Relaxed structures: Cd5Se2Te3

In Cd5Se2Te3, every Cd atom was replaced by Mg, Zn, Hg or Pb. Each began in the structure of Cd5Se2Te3, and the atoms and the lattice relaxed within its symmetry.

Cd5Se2Te3 (R3m), relaxed in PBE+D3(BJ) (VASP):
{"group": "R3m", "cell": {"a": 4.502, "c": 55.073}, "sites": [["Cd", "3a", 0, 0, 0.2048], ["Cd", "3a", 0, 0, 0.3983], ["Cd", "3a", 0, 0, 0.6002], ["Cd", "3a", 0, 0, 0.8014], ["Cd", "3a", 0, 0, 0.9952], ["Se", "3a", 0, 0, 0.5519], ["Se", "3a", 0, 0, 0.9471], ["Te", "3a", 0, 0, 0.1535], ["Te", "3a", 0, 0, 0.3473], ["Te", "3a", 0, 0, 0.7504]]}

Zn5Se2Te3 (R3m), relaxed in PBE (Quantum ESPRESSO):
{"group": "R3m", "cell": {"a": 4.25, "c": 51.903}, "sites": [["Se", "3a", 0, 0, 0.0525], ["Se", "3a", 0, 0, 0.4478], ["Te", "3a", 0, 0, 0.2498], ["Te", "3a", 0, 0, 0.6529], ["Te", "3a", 0, 0, 0.8468], ["Zn", "3a", 0, 0, 0.0048], ["Zn", "3a", 0, 0, 0.1986], ["Zn", "3a", 0, 0, 0.3999], ["Zn", "3a", 0, 0, 0.6016], ["Zn", "3a", 0, 0, 0.7952]]}

Hg5Se2Te3 (R3m), relaxed in PBE (Quantum ESPRESSO):
{"group": "R3m", "cell": {"a": 4.603, "c": 56.348}, "sites": [["Hg", "3a", 0, 0, 0.0045], ["Hg", "3a", 0, 0, 0.1988], ["Hg", "3a", 0, 0, 0.3998], ["Hg", "3a", 0, 0, 0.6017], ["Hg", "3a", 0, 0, 0.7956], ["Se", "3a", 0, 0, 0.0524], ["Se", "3a", 0, 0, 0.4481], ["Te", "3a", 0, 0, 0.2497], ["Te", "3a", 0, 0, 0.6525], ["Te", "3a", 0, 0, 0.8469]]}

Hg5Se2Te3 (R3m), relaxed in PBE+D3(BJ) (VASP):
{"group": "R3m", "cell": {"a": 4.53, "c": 55.449}, "sites": [["Hg", "3a", 0, 0, 0.0044], ["Hg", "3a", 0, 0, 0.1988], ["Hg", "3a", 0, 0, 0.3996], ["Hg", "3a", 0, 0, 0.6018], ["Hg", "3a", 0, 0, 0.7956], ["Se", "3a", 0, 0, 0.0525], ["Se", "3a", 0, 0, 0.4482], ["Te", "3a", 0, 0, 0.2497], ["Te", "3a", 0, 0, 0.6525], ["Te", "3a", 0, 0, 0.8469]]}

Pb5Se2Te3 (R3m), unstable to distortion according to a learned potential, relaxed in PBE (Quantum ESPRESSO):
{"group": "R3m", "cell": {"a": 4.468, "c": 75.505}, "sites": [["Pb", "3a", 0, 0, 0.0057], ["Pb", "3a", 0, 0, 0.2002], ["Pb", "3a", 0, 0, 0.4021], ["Pb", "3a", 0, 0, 0.6029], ["Pb", "3a", 0, 0, 0.798], ["Se", "3a", 0, 0, 0.0509], ["Se", "3a", 0, 0, 0.4468], ["Te", "3a", 0, 0, 0.2478], ["Te", "3a", 0, 0, 0.6506], ["Te", "3a", 0, 0, 0.845]]}

Hg5Se2Te3 (R3m), held on the lattice of Cd5Se2Te3, relaxed in PBE (Quantum ESPRESSO):
{"group": "R3m", "cell": {"a": 4.571, "c": 55.894}, "sites": [["Hg", "3a", 0, 0, 0.2045], ["Hg", "3a", 0, 0, 0.3982], ["Hg", "3a", 0, 0, 0.6003], ["Hg", "3a", 0, 0, 0.8013], ["Hg", "3a", 0, 0, 0.9955], ["Se", "3a", 0, 0, 0.5518], ["Se", "3a", 0, 0, 0.9475], ["Te", "3a", 0, 0, 0.1532], ["Te", "3a", 0, 0, 0.3474], ["Te", "3a", 0, 0, 0.7503]]}
